Relaxed structures: Ta2MoFe

Films of Ta2MoFe with (110) faces were cut to different thicknesses. Each has the bulk's composition, and bare surfaces. The in-plane lattice was held at the bulk's, and all atoms relaxed.

The (110) surface of Ta2MoFe (Fm-3m), 4.4 Å film, relaxed in r2SCAN (VASP):
8
Lattice="4.4299 0 0 0 6.2648 0 0 0 15.1991" pbc="T T F"
Mo 2.215 3.132 6.482
Ta 0 1.513 6.589
Ta 0 4.752 6.589
Fe 2.215 0 6.771
Fe 0 3.132 8.428
Ta 2.215 1.619 8.61
Ta 2.215 4.646 8.61
Mo 0 0 8.717

The (110) surface of Ta2MoFe (Fm-3m), 4.4 Å film, relaxed in PBEsol (GPAW):
8
Lattice="4.4023 0 0 0 6.2258 0 0 0 15.1991" pbc="T T F"
Mo 2.201 3.113 6.494
Ta 0 1.508 6.588
Ta 0 4.718 6.588
Fe 2.201 0 6.767
Fe 0 3.113 8.432
Ta 2.201 1.605 8.611
Ta 2.201 4.62 8.611
Mo 0 0 8.705

The (110) surface of Ta2MoFe (Fm-3m), 6.6 Å film, relaxed in r2SCAN (VASP) (doubtful):
12
Lattice="4.4299 0 0 0 6.2648 0 0 0 17.3982" pbc="T T F"
Ta 0 1.533 6.528
Mo 2.215 3.132 6.502
Ta 0 4.732 6.528
Fe 2.215 0 6.695
Mo 0 0 8.699
Ta 2.215 1.593 8.699
Fe 0 3.132 8.699
Ta 2.215 4.672 8.699
Fe 2.215 0 10.703
Ta 0 1.533 10.87
Mo 2.215 3.132 10.896
Ta 0 4.732 10.87

The (110) surface of Ta2MoFe (Fm-3m), 6.6 Å film, relaxed in PBEsol (GPAW) (doubtful):
12
Lattice="4.4023 0 0 0 6.2258 0 0 0 17.3982" pbc="T T F"
Ta 0 1.532 6.543
Mo 2.201 3.113 6.513
Ta 0 4.694 6.543
Fe 2.201 0 6.7
Mo 0 0 8.699
Ta 2.201 1.584 8.699
Fe 0 3.113 8.699
Ta 2.201 4.642 8.699
Fe 2.201 0 10.698
Ta 0 1.532 10.855
Mo 2.201 3.113 10.885
Ta 0 4.694 10.855

The (110) surface of Ta2MoFe (Fm-3m), 8.8 Å film, relaxed in r2SCAN (VASP):
16
Lattice="4.4299 0 0 0 6.2648 0 0 0 19.5973" pbc="T T F"
Ta 0 1.535 6.534
Mo 2.215 3.132 6.493
Ta 0 4.73 6.534
Fe 2.215 0 6.7
Mo 0 0 8.717
Ta 2.215 1.578 8.659
Fe 0 3.132 8.662
Ta 2.215 4.687 8.659
Fe 2.215 0 10.935
Ta 0 1.555 10.938
Mo 2.215 3.132 10.88
Ta 0 4.71 10.938
Fe 0 3.132 12.898
Mo 0 0 13.104
Ta 2.215 1.598 13.063
Ta 2.215 4.667 13.063

The (110) surface of Ta2MoFe (Fm-3m), 8.8 Å film, relaxed in PBEsol (GPAW):
16
Lattice="4.4023 0 0 0 6.2258 0 0 0 19.5973" pbc="T T F"
Mo 2.201 3.113 6.51
Ta 0 1.531 6.551
Ta 0 4.695 6.551
Fe 2.201 0 6.709
Mo 0 0 8.724
Ta 2.201 1.567 8.669
Fe 0 3.113 8.675
Ta 2.201 4.659 8.669
Fe 2.201 0 10.922
Ta 0 1.546 10.929
Mo 2.201 3.113 10.873
Ta 0 4.68 10.929
Fe 0 3.113 12.888
Ta 2.201 1.582 13.047
Ta 2.201 4.644 13.047
Mo 0 0 13.087
